Computed properties of V2IrRh (Cmmm)

This crystal was built from VIr (Cmmm) by making a 1 + 1 superlattice of Ir and Rh (001) planes.

Our DFT code relaxed the cell in r2SCAN, with our DFT code's soft PAW datasets, plane waves to 500 eV, Gaussian smearing of 0.1 eV. A copy was also relaxed with the hybrid HSE06 (our DFT code), PBEsol (our DFT code) and the machine-learned potential PET-OMat-S.

Computing times, on virtual CPUs of a shared AMD EPYC server
Method | k-points | One run
r2SCAN (our DFT code) | 9×9×7 | 75 s on 1 CPU
r2SCAN (VASP) | 9×9×7 | not given
PBEsol (our DFT code) | 9×9×7 | 37 s on 1 CPU
MS1 (VASP) | 9×9×7 | not given
r2SCAN+SOC (our DFT code) | 9×9×7 | 93 s on 2 CPUs
HSE06 (our DFT code) | 9×9×7 | 75 s on 8 CPUs
PET-OMat-S | n/a | under 1 s on 1 CPU
One run is the wall time to compute the 8-atom cell from scratch, at fixed geometry with those k-points, plus any analysis of its bands, orbitals and charges, which differs between methods.

HSE06 tends to make a metal's bands too wide and its moments too large, so a GGA is often nearer to measurement. The density of states is a broadened average over interpolated bands, and can be 20% or more from the value at the Fermi level itself.

Property | r2SCAN | HSE06 | PBEsol | PET-OMat-S
Formation energy (eV/atom) | −0.527 | −0.659 | −0.466 | −0.446
Volume per atom (Å³) | 13.48 | 13.33 | 13.26 | 13.77
Bulk modulus (GPa) | n/a | 284 | 277 | 235
Density of states within 0.4 eV of E_F (states/eV per atom) | 0.68 | 0.24 | 0.82 | n/a
Shear modulus (GPa) | n/a | 137 | 111 | 90
Debye temperature from elasticity (K) | n/a | 467 | 421 | 381

It has no band gap in r2SCAN, and the states at the Fermi level are mainly V d. It has none in HSE06 either.

At 0 K, PBEsol finds no imaginary vibration at the zone centre.

The crystal is orthorhombic (Cmmm). Its primitive cell in extended XYZ format, in Å:
8
Lattice="4.4138 -0.0228 0 -0.6633 4.3637 0 0 0 5.6031" pbc="T T T"
V 2.989 3.46 5.601
V 2.989 3.46 2.804
V 0.762 0.881 5.601
V 0.762 0.881 2.804
Rh 0.783 3.114 1.401
Rh 2.968 1.226 1.401
Ir 0.772 3.124 4.202
Ir 2.979 1.217 4.202